Relaxed structures: Co3AgCu2

In Co3AgCu2, one Co atom in 18 (next to 4 Ag, 5 Co and 3 Cu) was replaced by Ru or Rh. All runs used one cell of 36 atoms, in which the atoms and the lattice relaxed.

Co3AgCu2 (Cm), spin-polarized, relaxed in PBEsol:
{"group": "Cm", "cell": {"a": 13.266, "b": 2.566, "c": 4.417, "beta": 108.82}, "sites": [["Ag", "2a", 0.33, 0, 0.0012], ["Co", "2a", 0.002, 0, 0.9919], ["Co", "2a", 0.3451, 0.5, 0.5156], ["Co", "2a", 0.499, 0, 0.507], ["Cu", "2a", 0.1593, 0.5, 0.9965], ["Cu", "2a", 0.1646, 0, 0.4879]]}

Co3AgCu2 (Cm), spin-polarized, relaxed in r2SCAN:
{"group": "Cm", "cell": {"a": 13.324, "b": 2.623, "c": 4.425, "beta": 107.4}, "sites": [["Ag", "2a", 0.3289, 0, 0.9953], ["Co", "2a", 0.0029, 0, 0.9946], ["Co", "2a", 0.3455, 0.5, 0.5106], ["Co", "2a", 0.4987, 0, 0.5082], ["Cu", "2a", 0.1602, 0.5, 0.0014], ["Cu", "2a", 0.1639, 0, 0.49]]}

Ru substituting for Co (next to 4 Ag, 5 Co and 3 Cu) in Co3AgCu2 (Cm), 1 in 18, spin-polarized, relaxed in PBEsol:
36
Lattice="0 7.7062 0 5.174 -3.8531 4.2081 2.9517 0 -8.4099" pbc="T T T"
Cu 4.418 0.004 -6.366
Cu 4.418 2.565 -6.366
Co 2.208 3.836 -6.285
Cu 4.417 5.137 -6.347
Co 2.208 6.439 -6.285
Co 1.517 -0.001 -4.25
Ag 5.888 -0.013 -4.248
Cu 3.606 1.284 -4.215
Co 1.517 2.57 -4.25
Ag 5.888 2.582 -4.248
Cu 3.603 3.851 -4.212
Co 1.517 5.137 -4.213
Ag 5.864 5.137 -4.187
Cu 3.603 6.424 -4.212
Co 7.358 -2.569 -2.064
Cu 2.923 -0.011 -2.145
Ru 5.268 1.284 -2.055
Cu 2.923 2.579 -2.145
Cu 2.941 5.137 -2.148
Co 5.295 -1.282 -2.044
Co 5.295 3.851 -2.044
Co 0.048 0.008 -0.04
Ag 4.374 -0.012 0.047
Cu 2.127 1.284 -0.015
Co 0.048 2.56 -0.04
Ag 4.374 2.581 0.047
Cu 2.124 3.859 0.001
Co 0.048 5.137 -0.032
Ag 4.399 5.137 -0.012
Cu 2.124 6.416 0.001
Co 5.887 -2.569 2.131
Co 3.829 -1.319 2.164
Co 5.881 0 2.155
Co 3.836 1.284 2.167
Co 5.881 2.569 2.155
Co 3.829 3.887 2.164

Ru substituting for Co (next to 4 Ag, 5 Co and 3 Cu) in Co3AgCu2 (Cm), 1 in 18, spin-polarized, relaxed in r2SCAN:
36
Lattice="0 7.8762 0 5.2579 -3.9381 4.3118 2.8626 0 -8.4487" pbc="T T T"
Cu 4.358 0.004 -6.359
Cu 4.358 2.621 -6.359
Co 2.14 3.895 -6.314
Cu 4.333 5.251 -6.332
Co 2.14 6.606 -6.314
Co 1.483 -0.002 -4.256
Co 1.483 2.628 -4.256
Co 1.48 5.251 -4.257
Ag 5.859 -0.014 -4.238
Cu 3.578 1.313 -4.184
Ag 5.859 2.639 -4.238
Cu 3.575 3.931 -4.175
Ag 5.838 5.251 -4.171
Cu 3.575 6.57 -4.175
Cu 2.899 -0.007 -2.11
Cu 2.899 2.633 -2.11
Cu 2.911 5.251 -2.132
Co 7.379 -2.625 -1.974
Co 5.306 -1.297 -2.02
Ru 5.283 1.313 -2.021
Co 5.306 3.922 -2.02
Co 0.061 0.018 -0.036
Cu 2.15 1.313 0.032
Co 0.061 2.607 -0.036
Co 0.044 5.251 -0.019
Ag 4.418 5.251 0.012
Ag 4.391 -0.015 0.085
Ag 4.391 2.641 0.085
Cu 2.136 3.95 0.052
Cu 2.136 6.551 0.052
Co 5.946 -2.625 2.224
Co 3.878 -1.347 2.21
Co 3.934 1.313 2.229
Co 3.878 3.973 2.21
Co 5.947 -0.009 2.25
Co 5.947 2.635 2.25

Rh substituting for Co (next to 4 Ag, 5 Co and 3 Cu) in Co3AgCu2 (Cm), 1 in 18, spin-polarized, relaxed in PBEsol:
36
Lattice="0 7.7104 0 5.1841 -3.8552 4.2118 2.9396 0 -8.3951" pbc="T T T"
Cu 4.415 0.001 -6.35
Cu 4.415 2.569 -6.35
Co 2.199 3.834 -6.269
Cu 4.409 5.14 -6.336
Co 2.199 6.446 -6.269
Co 1.507 0.002 -4.237
Ag 5.882 -0.013 -4.225
Cu 3.596 1.285 -4.215
Co 1.507 2.569 -4.237
Ag 5.882 2.584 -4.225
Cu 3.598 3.853 -4.202
Co 1.516 5.14 -4.201
Ag 5.864 5.14 -4.183
Cu 3.598 6.428 -4.202
Co 7.374 -2.57 -2.057
Cu 2.914 -0.015 -2.139
Rh 5.223 1.285 -2.058
Cu 2.914 2.586 -2.139
Cu 2.942 5.14 -2.141
Co 5.311 -1.31 -2.025
Co 5.311 3.88 -2.025
Co 0.049 0.007 -0.038
Ag 4.377 -0.013 0.049
Cu 2.129 1.285 -0.011
Co 0.049 2.564 -0.038
Ag 4.377 2.583 0.049
Cu 2.123 3.861 0
Co 0.045 5.14 -0.034
Ag 4.394 5.14 0.007
Cu 2.123 6.419 0
Co 5.896 -2.57 2.141
Co 3.838 -1.307 2.172
Co 5.893 0.004 2.156
Co 3.845 1.285 2.174
Co 5.893 2.567 2.156
Co 3.838 3.877 2.172

Rh substituting for Co (next to 4 Ag, 5 Co and 3 Cu) in Co3AgCu2 (Cm), 1 in 18, spin-polarized, relaxed in r2SCAN:
36
Lattice="0 7.8613 0 5.266 -3.9306 4.3202 2.8567 0 -8.4521" pbc="T T T"
Cu 4.359 0.002 -6.361
Cu 4.359 2.618 -6.361
Co 2.134 3.89 -6.312
Cu 4.328 5.241 -6.335
Co 2.134 6.592 -6.312
Co 1.478 0.008 -4.252
Co 1.478 2.612 -4.252
Ag 5.859 -0.013 -4.233
Cu 3.575 1.31 -4.196
Ag 5.859 2.633 -4.233
Cu 3.57 3.923 -4.18
Co 1.476 5.241 -4.241
Ag 5.83 5.241 -4.169
Cu 3.57 6.558 -4.18
Cu 2.9 -0.01 -2.112
Cu 2.9 2.631 -2.112
Cu 2.914 5.241 -2.126
Co 7.391 -2.62 -1.976
Co 5.323 -1.301 -2.007
Rh 5.238 1.31 -2.037
Co 5.323 3.922 -2.007
Co 0.057 0.022 -0.035
Cu 2.152 1.31 0.03
Co 0.057 2.599 -0.035
Co 0.05 5.241 -0.02
Ag 4.414 5.241 0.018
Ag 4.397 -0.013 0.087
Ag 4.397 2.634 0.087
Cu 2.138 3.939 0.054
Cu 2.138 6.542 0.054
Co 5.951 -2.62 2.231
Co 3.884 -1.348 2.217
Co 3.952 1.31 2.238
Co 3.884 3.968 2.217
Co 5.961 -0.016 2.257
Co 5.961 2.636 2.257
